Cubic UPt4Ag from first principles

This crystal was derived from UPt4Au (I-4m2) by replacing Au by Ag.

How was it computed?
PBEsol: plane-wave DFT (VASP), gave the structure
HSE06: hybrid DFT (our DFT code), at the PBEsol geometry

Computing times, on virtual CPUs of a shared AMD EPYC server
Method | k-points | One run
PBEsol (VASP) | 9×9×9 | not given
r2SCAN (VASP) | 9×9×9 | not given
MS1 (VASP) | 9×9×9 | not given
HSE06 (our DFT code) | 7×7×7 | 96 s on 6 CPUs
One run is the wall time to compute the 6-atom cell from scratch, at fixed geometry with those k-points, plus any analysis of its bands, orbitals and charges, which differs between methods.

Spin-orbit coupling is strong in a 5f shell, and a method leaves it out unless its name or settings say otherwise. Spin-orbit coupling splits 5f bands by about 1 eV, so the gaps, masses and densities of states of a method without it are rough. PBEsol: Without a Hubbard U, the 5f levels lie too near the Fermi level, and PBEsol's volumes for magnetic 5f compounds are typically 4 to 5% below the measured ones. HSE06: A partly filled 5f shell can settle in one of several states, which need not be the lowest, nor the same in every cell. HSE06 tends to make a metal's bands too wide and its moments too large, so a GGA is often nearer to measurement. The density of states is a broadened average over interpolated bands, and can be 20% or more from the value at the Fermi level itself.

Where are the atoms?
The crystal is cubic (F-43m). Its primitive cell in JSON:
{"lattice_angstrom": [[-2.6276, 2.6276, 3.716], [2.6276, -2.6276, 3.716], [2.6276, 2.6276, -3.716]], "species": ["Pt", "Pt", "Pt", "Pt", "Ag", "U"], "fractional": [[0.6245, 0.8735, 0.249], [0.6245, 0.3755, 0.751], [0.1265, 0.3755, 0.751], [0.6245, 0.3755, 0.249], [0.25, 0.75, 0.5], [0.0, 0.0, 0.0]]}

What is known of its stability?
At 0 K, PBEsol in our DFT code finds no imaginary vibration at the zone centre.

What does the calculation predict?
Method | Formation energy (eV/atom) | Volume per atom (Å³) | Density of states at E_F (states/eV per atom)
PBEsol | −0.481 | 17.10 | 1.22
HSE06 | n/a | n/a | 0.59

It has no band gap in PBEsol, and the states at the Fermi level are mainly U f. It has none in HSE06 either. rVV10 in our DFT code disagrees on the density of states at E_F, giving 1.67 states/eV per atom.